Relaxed structures: Pd12CuSb3

One point defect at a time was put into Pd12CuSb3: Pd vacancy (site 1 of 5); Sb-on-Pd antisite (site 4 of 5); Sb vacancy (site 1 of 2). The perfect cell has 32 atoms. Its lattice was held, and the atoms relaxed.

A neutral Pd vacancy (site 1 of 5) in Pd12CuSb3 (P4/mmm), 32-atom cell, relaxed in r2SCAN:
{"group": "I4/mmm", "cell": {"a": 5.648, "c": 31.581}, "sites": [["Cu", "4c", 0, 0.5, 0], ["Pd", "2b", 0, 0, 0.5], ["Pd", "4e", 0, 0, 0.1237], ["Pd", "4e", 0, 0, 0.2498], ["Pd", "4e", 0, 0, 0.3764], ["Pd", "16m", 0.2447, 0.2447, 0.0559], ["Pd", "16m", 0.2498, 0.2498, 0.3137], ["Sb", "4d", 0, 0.5, 0.25], ["Sb", "8g", 0, 0.5, 0.1148]]}

A neutral Pd vacancy (site 1 of 5) in Pd12CuSb3 (P4/mmm), 32-atom cell, relaxed in PBEsol:
{"group": "I4/mmm", "cell": {"a": 5.605, "c": 31.324}, "sites": [["Cu", "4c", 0, 0.5, 0], ["Pd", "2b", 0, 0, 0.5], ["Pd", "4e", 0, 0, 0.1235], ["Pd", "4e", 0, 0, 0.2498], ["Pd", "4e", 0, 0, 0.3766], ["Pd", "16m", 0.2449, 0.2449, 0.0559], ["Pd", "16m", 0.2498, 0.2498, 0.3139], ["Sb", "4d", 0, 0.5, 0.25], ["Sb", "8g", 0, 0.5, 0.1153]]}

A neutral Sb-on-Pd antisite (site 4 of 5) in Pd12CuSb3 (P4/mmm), 32-atom cell, relaxed in r2SCAN:
32
Lattice="3.9936 3.9936 0 3.9936 -3.9936 0 0 3.9936 -15.7906" pbc="T T T"
Sb 3.994 1.997 -14.262
Pd 1.997 3.994 -13.907
Pd 5.99 3.994 -13.907
Pd 3.994 5.99 -13.851
Pd 3.994 0.363 -11.943
Sb 1.763 1.997 -11.855
Sb 6.225 1.997 -11.855
Pd 3.994 3.63 -11.943
Pd 1.997 3.994 -9.94
Pd 5.99 3.994 -9.94
Pd 3.994 5.99 -9.889
Pd 3.994 1.997 -9.67
Pd 3.994 -0.095 -7.864
Pd 3.994 4.088 -7.864
Sb 2.017 1.997 -7.826
Sb 5.97 1.997 -7.826
Pd 1.997 0 -5.873
Pd 5.99 0 -5.873
Pd 3.994 1.997 -5.923
Pd 3.994 -1.997 -5.815
Pd 3.994 0.024 -3.924
Pd 3.994 3.97 -3.924
Sb 1.976 1.997 -3.761
Sb 6.011 1.997 -3.761
Pd 3.994 -1.997 -1.887
Pd 1.997 0 -1.902
Pd 5.99 0 -1.902
Pd 3.994 1.997 -1.93
Cu 2.119 1.997 -0.078
Cu 5.868 1.997 -0.078
Pd 3.994 0.041 -0.049
Pd 3.994 3.953 -0.049

A neutral Sb-on-Pd antisite (site 4 of 5) in Pd12CuSb3 (P4/mmm), 32-atom cell, relaxed in PBEsol:
32
Lattice="3.963 3.963 0 3.963 -3.963 0 0 3.963 -15.6622" pbc="T T T"
Sb 3.963 1.981 -14.124
Pd 1.981 3.963 -13.797
Pd 5.944 3.963 -13.797
Pd 3.963 5.944 -13.749
Pd 3.963 0.286 -11.831
Sb 1.763 1.981 -11.759
Sb 6.163 1.981 -11.759
Pd 3.963 3.677 -11.831
Pd 1.981 3.963 -9.837
Pd 5.944 3.963 -9.837
Pd 3.963 5.944 -9.773
Pd 3.963 1.981 -9.662
Pd 3.963 -0.04 -7.8
Sb 2.005 1.981 -7.774
Sb 5.921 1.981 -7.774
Pd 3.963 4.003 -7.8
Pd 3.963 -1.981 -5.825
Pd 1.981 0 -5.823
Pd 5.944 0 -5.823
Pd 3.963 1.981 -5.823
Pd 3.963 -0.018 -3.891
Pd 3.963 3.981 -3.891
Sb 1.964 1.981 -3.741
Sb 5.962 1.981 -3.741
Pd 1.981 0 -1.886
Pd 5.944 0 -1.886
Pd 3.963 1.981 -1.936
Pd 3.963 -1.981 -1.849
Cu 2.098 1.981 -0.078
Cu 5.828 1.981 -0.078
Pd 3.963 0.046 -0.048
Pd 3.963 3.917 -0.048

A neutral Sb vacancy (site 1 of 2) in Pd12CuSb3 (P4/mmm), 32-atom cell, relaxed in r2SCAN:
{"group": "I4/mmm", "cell": {"a": 5.648, "c": 31.581}, "sites": [["Cu", "4e", 0, 0, 0.2498], ["Pd", "4c", 0, 0.5, 0], ["Pd", "4d", 0, 0.5, 0.25], ["Pd", "8g", 0, 0.5, 0.1252], ["Pd", "16m", 0.2488, 0.2488, 0.4375], ["Pd", "16m", 0.25, 0.25, 0.3097], ["Sb", "2a", 0, 0, 0], ["Sb", "4e", 0, 0, 0.1289], ["Sb", "4e", 0, 0, 0.3715]]}

A neutral Sb vacancy (site 1 of 2) in Pd12CuSb3 (P4/mmm), 32-atom cell, relaxed in PBEsol:
{"group": "I4/mmm", "cell": {"a": 5.605, "c": 31.324}, "sites": [["Cu", "4e", 0, 0, 0.2499], ["Pd", "4c", 0, 0.5, 0], ["Pd", "4d", 0, 0.5, 0.25], ["Pd", "8g", 0, 0.5, 0.1252], ["Pd", "16m", 0.248, 0.248, 0.4377], ["Pd", "16m", 0.2498, 0.2498, 0.1903], ["Sb", "2a", 0, 0, 0], ["Sb", "4e", 0, 0, 0.128], ["Sb", "4e", 0, 0, 0.3715]]}
